Computed properties of Ga5AlB2As8 (I-4)

Ga5AlB2As8 was modelled from Ga5AlB2P8 (I-4; itself made from GaP by substitution) by replacing P by As.

We optimised the atoms and lattice with plane-wave HSE06 in our DFT code, keeping the symmetry. For comparison we relaxed it with r2SCAN (our DFT code) and the machine-learned potential PET-OMat-S.

Computing times, on virtual CPUs of a shared AMD EPYC server
Method | k-points | One run
HSE06 (our DFT code) | 3×3×3 | 87 s on 2 CPUs
r2SCAN (our DFT code) | 5×5×5 | 2.1 min on 1 CPU
SCAN (VASP) | 5×5×5 | not given
TASK (VASP) | 5×5×5 | not given
DD-r2SCANH+SOC (our DFT code) | 3×3×3 | 2.5 min on 12 CPUs
PET-OMat-S | n/a | under 1 s on 1 CPU
One run is the wall time to compute the 16-atom cell from scratch, at fixed geometry with those k-points, plus any analysis of its bands, orbitals and charges, which differs between methods. One run of DD-r2SCANH+SOC (our DFT code) leaves out the run for its permittivity. Semilocal runs correct the energies, forces and stresses of HSE06 (our DFT code) for a coarse k-mesh, and a single run's time leaves them out.

The HSE06 k-mesh is coarse, which can put its gap about 0.05 eV off.

{"space_group": "I-4 (No. 82)", "abc_angstrom": [5.457, 5.457, 21.744], "angles": [90, 90, 90], "sites": [["B", "4f", 0.5, 0, 0.1274], ["Al", "2b", 0, 0, 0.5], ["As", "8g", 0.2693, 0.2309, 0.1819], ["As", "8g", 0.283, 0.2161, 0.4326], ["Ga", "2a", 0, 0, 0], ["Ga", "4e", 0, 0, 0.25], ["Ga", "4f", 0, 0.5, 0.1212]]}

Method | Band gap (eV) | Formation energy (eV/atom) | Volume per atom (Å³) | Bulk modulus (GPa)
HSE06 | 1.64 | −0.297 | 20.23 | n/a
r2SCAN | 1.25 | −0.296 | 20.19 | n/a
PET-OMat-S | n/a | −0.181 | 20.89 | 73

Local-orbital rev-vdW-DF2 in the program CP2K disagrees on the band gap, giving 0.82 eV. LDA in the program GPAW disagrees on the band gap, giving 0.83 eV.

At 0 K, HSE06 finds no imaginary vibration at the zone centre.